Relaxed structures: Ir3RhIn4

One point defect at a time was put into Ir3RhIn4: Rh-on-In antisite; Ir vacancy (8-fold site); Ir vacancy (14-fold site). The perfect cell has 32 atoms. Its lattice was held, and the atoms relaxed.

A neutral Rh-on-In antisite in Ir3RhIn4 (I4/mmm), 32-atom cell, relaxed in r2SCAN:
32
Lattice="-4.588 4.588 0 -4.588 -4.588 0 0 -4.588 12.6809" pbc="T T T"
Ir -6.863 -2.294 0.044
Ir -2.312 -2.294 0.044
Rh -4.588 0.029 0.003
Rh -4.588 4.559 0.003
Rh -4.588 -2.294 1.577
In -6.882 0 1.572
In -2.294 0 1.572
In -4.588 2.294 1.581
Ir -6.876 -2.294 3.132
Ir -2.3 -2.294 3.132
Ir -4.588 -4.56 3.152
Ir -4.588 -0.028 3.152
In -4.588 -2.294 4.699
In -6.882 0 4.748
In -2.294 0 4.748
In -4.588 2.294 4.744
Ir -4.588 -4.588 6.334
Rh -6.878 -2.294 6.332
Rh -2.298 -2.294 6.332
Ir -4.588 0 6.334
In -4.588 -6.882 7.913
In -6.882 -4.588 7.911
In -2.294 -4.588 7.911
In -4.588 -2.294 7.911
Ir -4.588 -4.595 9.505
Ir -6.891 -2.294 9.531
Ir -2.285 -2.294 9.531
Ir -4.588 0.007 9.505
In -6.882 -4.588 11.126
In -2.294 -4.588 11.126
In -4.588 -2.294 11.117
In -4.588 -6.882 11.21

A neutral Rh-on-In antisite in Ir3RhIn4 (I4/mmm), 32-atom cell, relaxed in PBEsol:
32
Lattice="-4.5753 4.5753 0 -4.5753 -4.5753 0 0 -4.5753 12.5922" pbc="T T T"
Ir -6.844 -2.288 0.046
Ir -2.307 -2.288 0.046
Rh -4.575 0.024 0.009
Rh -4.575 4.552 0.009
Rh -4.575 -2.288 1.568
In -6.863 0 1.56
In -2.288 0 1.56
In -4.575 2.288 1.571
Ir -4.575 -4.545 3.128
Ir -6.851 -2.288 3.103
Ir -2.3 -2.288 3.103
Ir -4.575 -0.031 3.128
In -4.575 -2.288 4.67
In -6.863 0 4.714
In -2.288 0 4.714
In -4.575 2.288 4.709
Ir -4.575 -4.575 6.289
Rh -6.859 -2.288 6.287
Rh -2.292 -2.288 6.287
Ir -4.575 0 6.289
In -4.575 -6.863 7.856
In -6.863 -4.575 7.856
In -2.288 -4.575 7.856
In -4.575 -2.288 7.858
Ir -4.575 -4.584 9.437
Ir -4.575 0.009 9.437
Ir -6.873 -2.288 9.468
Ir -2.278 -2.288 9.468
In -6.863 -4.575 11.049
In -2.288 -4.575 11.049
In -4.575 -2.288 11.04
In -4.575 -6.863 11.131

A neutral Ir vacancy (8-fold site) in Ir3RhIn4 (I4/mmm), 32-atom cell, relaxed in r2SCAN:
{"group": "I4/mmm", "cell": {"a": 6.488, "c": 25.362}, "sites": [["In", "16m", 0.2445, 0.2445, 0.0605], ["In", "16m", 0.2498, 0.2498, 0.3124], ["Ir", "2b", 0, 0, 0.5], ["Ir", "4d", 0, 0.5, 0.25], ["Ir", "4e", 0, 0, 0.1255], ["Ir", "4e", 0, 0, 0.3765], ["Ir", "8g", 0, 0.5, 0.1246], ["Rh", "4c", 0, 0.5, 0], ["Rh", "4e", 0, 0, 0.2514]]}

A neutral Ir vacancy (8-fold site) in Ir3RhIn4 (I4/mmm), 32-atom cell, relaxed in PBEsol:
{"group": "I4/mmm", "cell": {"a": 6.47, "c": 25.184}, "sites": [["In", "16m", 0.244, 0.244, 0.0604], ["In", "16m", 0.2496, 0.2496, 0.3124], ["Ir", "2b", 0, 0, 0.5], ["Ir", "4d", 0, 0.5, 0.25], ["Ir", "4e", 0, 0, 0.1259], ["Ir", "4e", 0, 0, 0.3767], ["Ir", "8g", 0, 0.5, 0.1245], ["Rh", "4c", 0, 0.5, 0], ["Rh", "4e", 0, 0, 0.2513]]}

A neutral Ir vacancy (14-fold site) in Ir3RhIn4 (I4/mmm), 32-atom cell, relaxed in r2SCAN:
{"group": "I4mm", "cell": {"a": 6.488, "c": 25.362}, "sites": [["In", "8c", 0.2431, 0.2431, 0.1862], ["In", "8c", 0.2446, 0.2446, 0.0636], ["In", "8c", 0.2497, 0.2497, 0.8115], ["In", "8c", 0.2499, 0.2499, 0.4385], ["Ir", "2a", 0, 0, 0.2513], ["Ir", "2a", 0, 0, 0.3762], ["Ir", "2a", 0, 0, 0.626], ["Ir", "2a", 0, 0, 0.7484], ["Ir", "2a", 0, 0, 0.8734], ["Ir", "4b", 0, 0.5, 0.001], ["Ir", "4b", 0, 0.5, 0.1243], ["Ir", "4b", 0, 0.5, 0.3754], ["Rh", "2a", 0, 0, 0.5016], ["Rh", "2a", 0, 0, 0.998], ["Rh", "4b", 0, 0.5, 0.2494]]}

A neutral Ir vacancy (14-fold site) in Ir3RhIn4 (I4/mmm), 32-atom cell, relaxed in PBEsol:
{"group": "I4mm", "cell": {"a": 6.47, "c": 25.184}, "sites": [["In", "8c", 0.2429, 0.2429, 0.1862], ["In", "8c", 0.2444, 0.2444, 0.0637], ["In", "8c", 0.2494, 0.2494, 0.8115], ["In", "8c", 0.2496, 0.2496, 0.4385], ["Ir", "2a", 0, 0, 0.2516], ["Ir", "2a", 0, 0, 0.376], ["Ir", "2a", 0, 0, 0.6261], ["Ir", "2a", 0, 0, 0.7483], ["Ir", "2a", 0, 0, 0.8735], ["Ir", "4b", 0, 0.5, 0.0011], ["Ir", "4b", 0, 0.5, 0.1243], ["Ir", "4b", 0, 0.5, 0.3754], ["Rh", "2a", 0, 0, 0.5016], ["Rh", "2a", 0, 0, 0.9978], ["Rh", "4b", 0, 0.5, 0.2492]]}
